Nb2Ag (Fmmm)

Nb2Ag was modelled from Mo2Ag (Fmmm; itself made from Mo by substitution) by replacing Mo by Nb.

r2SCAN: meta-GGA DFT (VASP), gave the structure
PBEsol: plane-wave DFT (ABINIT), relaxed for itself
PET-OMAD-S: machine-learned potential, relaxed for itself

Computing times, on virtual CPUs of a shared Intel Xeon server
Method | k-points | One run
r2SCAN (VASP) | 14×14×14 | not given
PBEsol (ABINIT) | 14×14×14 | 2.9 min on 12 CPUs
r2SCAN+rVV10 (VASP) | 14×14×14 | not given
PET-OMAD-S | n/a | under 1 s on 1 CPU
One run is the wall time to compute the 3-atom cell from scratch, at fixed geometry with those k-points, plus any analysis of its bands, orbitals and charges, which differs between methods.

The Fermi velocity is from interpolated bands, which at times puts it 10 to 20% too low. The density of states is a broadened average over interpolated bands, and can be 20% or more from the value at the Fermi level itself.

Orthorhombic, Fmmm (No. 69), with a = 3.448 Å, b = 4.352 Å, c = 14.080 Å
Nb 8i (0, 0, 0.3311)
Ag 4a (0, 0, 0)

Property | Method and value
Formation energy (eV/atom) | r2SCAN gives 0.088, PBEsol gives 0.065, PET-OMAD-S gives 0.112
Volume per atom (Å³) | r2SCAN gives 17.60, PBEsol gives 17.11, PET-OMAD-S gives 17.16
Bulk modulus (GPa) | PET-OMAD-S gives 147
Density of states at E_F (states/eV per atom) | r2SCAN gives 0.65, PBEsol gives 0.67
Highest phonon at Γ (cm⁻¹) | PET-OMAD-S gives 202
Mean Fermi velocity (10⁵ m/s) | r2SCAN gives 4.7, PBEsol gives 4.7

It has no band gap in r2SCAN, and the states at the Fermi level are mainly Nb d.

At 0 K, PBEsol in the program VASP finds no imaginary vibration at the zone centre. In r2SCAN it is unstable against its elements.